Relaxed structures: Y3IrNi2Al3

In Y3IrNi2Al3, a fraction x of the Ni atoms was replaced by Cu. Every composition used one cell of 9 atoms with 2 of these sites, and the atoms and the lattice relaxed.

Y3IrNi2Al3 (P-62m), relaxed in r2SCAN (VASP):
{"group": "P-62m", "cell": {"a": 6.959, "c": 3.989}, "sites": [["Al", "3g", 0, 0.7638, 0.5], ["Ir", "1a", 0, 0, 0], ["Ni", "2d", "1/3", "2/3", 0.5], ["Y", "3f", 0, 0.4216, 0]]}

Y3IrNi2Al3 (P-62m), relaxed in PBEsol (Quantum ESPRESSO):
{"group": "P-62m", "cell": {"a": 6.976, "c": 3.872}, "sites": [["Al", "3g", 0, 0.7581, 0.5], ["Ir", "1a", 0, 0, 0], ["Ni", "2d", "1/3", "2/3", 0.5], ["Y", "3f", 0, 0.4207, 0]]}

Y3IrNi2Al3 (P-62m), relaxed in AM05 (VASP):
{"group": "P-62m", "cell": {"a": 6.924, "c": 3.934}, "sites": [["Al", "3g", 0, 0.7602, 0.5], ["Ir", "1a", 0, 0, 0], ["Ni", "2d", "1/3", "2/3", 0.5], ["Y", "3f", 0, 0.421, 0]]}

Y3IrNi2Al3 (P-62m), relaxed in OFR2 (VASP):
{"group": "P-62m", "cell": {"a": 6.988, "c": 3.882}, "sites": [["Al", "3g", 0, 0.7591, 0.5], ["Ir", "1a", 0, 0, 0], ["Ni", "2d", "1/3", "2/3", 0.5], ["Y", "3f", 0, 0.4203, 0]]}

Y3IrCuNiAl3 (P-6), relaxed in PBEsol (Quantum ESPRESSO):
{"group": "P-6", "cell": {"a": 7.025, "c": 3.886}, "sites": [["Al", "3k", 0.4295, 0.3384, 0.5], ["Cu", "1b", 0, 0, 0.5], ["Ir", "1e", "2/3", "1/3", 0], ["Ni", "1d", "1/3", "2/3", 0.5], ["Y", "3j", 0.0904, 0.341, 0]]}

Y3IrCuNiAl3 (P-6), relaxed in AM05 (VASP):
{"group": "P-6", "cell": {"a": 6.998, "c": 3.926}, "sites": [["Al", "3k", 0.4315, 0.3392, 0.5], ["Cu", "1b", 0, 0, 0.5], ["Ir", "1e", "2/3", "1/3", 0], ["Ni", "1d", "1/3", "2/3", 0.5], ["Y", "3j", 0.0903, 0.341, 0]]}

Y3IrCuNiAl3 (P-6), relaxed in OFR2 (VASP):
{"group": "P-6", "cell": {"a": 7.008, "c": 3.932}, "sites": [["Al", "3k", 0.4324, 0.3399, 0.5], ["Cu", "1b", 0, 0, 0.5], ["Ir", "1e", "2/3", "1/3", 0], ["Ni", "1d", "1/3", "2/3", 0.5], ["Y", "3j", 0.0898, 0.3404, 0]]}

Y3IrCu2Al3 (P-62m), relaxed in r2SCAN (VASP):
{"group": "P-62m", "cell": {"a": 6.979, "c": 4.119}, "sites": [["Al", "3g", 0, 0.7693, 0.5], ["Cu", "2d", "1/3", "2/3", 0.5], ["Ir", "1a", 0, 0, 0], ["Y", "3f", 0, 0.4172, 0]]}

Y3IrCu2Al3 (P-62m), relaxed in PBEsol (Quantum ESPRESSO):
{"group": "P-62m", "cell": {"a": 6.927, "c": 4.065}, "sites": [["Al", "3g", 0, 0.7653, 0.5], ["Cu", "2d", "1/3", "2/3", 0.5], ["Ir", "1a", 0, 0, 0], ["Y", "3f", 0, 0.4176, 0]]}

Y3IrCu2Al3 (P-62m), relaxed in AM05 (VASP):
{"group": "P-62m", "cell": {"a": 6.925, "c": 4.083}, "sites": [["Al", "3g", 0, 0.7663, 0.5], ["Cu", "2d", "1/3", "2/3", 0.5], ["Ir", "1a", 0, 0, 0], ["Y", "3f", 0, 0.4172, 0]]}

Y3IrCu2Al3 (P-62m), relaxed in OFR2 (VASP):
{"group": "P-62m", "cell": {"a": 6.937, "c": 4.086}, "sites": [["Al", "3g", 0, 0.7669, 0.5], ["Cu", "2d", "1/3", "2/3", 0.5], ["Ir", "1a", 0, 0, 0], ["Y", "3f", 0, 0.4168, 0]]}
